Relaxed structures: Nb4BPTe2

Biaxial strain was applied to Nb4BPTe2 in the (0001) plane. Positive strain is tensile. The atoms and the rest of the lattice relaxed, so that the only stress is the imposed one.

Nb4BPTe2 (P-3m1), unstable to distortion according to a learned potential, relaxed in PBE (GPAW):
{"group": "P-3m1", "cell": {"a": 3.608, "c": 12.858}, "sites": [["B", "1a", 0, 0, 0], ["Nb", "2d", "1/3", "2/3", 0.0824], ["Nb", "2d", "1/3", "2/3", 0.4035], ["P", "1b", 0, 0, 0.5], ["Te", "2d", "1/3", "2/3", 0.7591]]}

Nb4BPTe2 (P-3m1), -1.5% biaxial strain in the (0001) plane, relaxed in PBE (GPAW):
{"group": "P-3m1", "cell": {"a": 3.553, "c": 13.082}, "sites": [["B", "1a", 0, 0, 0], ["Nb", "2d", "1/3", "2/3", 0.0828], ["Nb", "2d", "1/3", "2/3", 0.4025], ["P", "1b", 0, 0, 0.5], ["Te", "2d", "1/3", "2/3", 0.76]]}

Nb4BPTe2 (P-3m1), -0.75% biaxial strain in the (0001) plane, relaxed in PBE (GPAW):
{"group": "P-3m1", "cell": {"a": 3.58, "c": 12.971}, "sites": [["B", "1a", 0, 0, 0], ["Nb", "2d", "1/3", "2/3", 0.0826], ["Nb", "2d", "1/3", "2/3", 0.403], ["P", "1b", 0, 0, 0.5], ["Te", "2d", "1/3", "2/3", 0.7596]]}

Nb4BPTe2 (P-3m1), +0.75% biaxial strain in the (0001) plane, relaxed in PBE (GPAW):
{"group": "P-3m1", "cell": {"a": 3.635, "c": 12.75}, "sites": [["B", "1a", 0, 0, 0], ["Nb", "2d", "1/3", "2/3", 0.0823], ["Nb", "2d", "1/3", "2/3", 0.4038], ["P", "1b", 0, 0, 0.5], ["Te", "2d", "1/3", "2/3", 0.7586]]}

Nb4BPTe2 (P-3m1), +1.5% biaxial strain in the (0001) plane, relaxed in PBE (GPAW):
{"group": "P-3m1", "cell": {"a": 3.662, "c": 12.645}, "sites": [["B", "1a", 0, 0, 0], ["Nb", "2d", "1/3", "2/3", 0.0822], ["Nb", "2d", "1/3", "2/3", 0.4042], ["P", "1b", 0, 0, 0.5], ["Te", "2d", "1/3", "2/3", 0.7582]]}

Nb4BPTe2 (P-3m1), +1.5% biaxial strain in the (0001) plane, other dimensions held, relaxed in PBE (GPAW):
{"group": "P-3m1", "cell": {"a": 3.662, "c": 12.86}, "sites": [["B", "1a", 0, 0, 0], ["Nb", "2d", "1/3", "2/3", 0.0814], ["Nb", "2d", "1/3", "2/3", 0.4046], ["P", "1b", 0, 0, 0.5], ["Te", "2d", "1/3", "2/3", 0.7583]]}
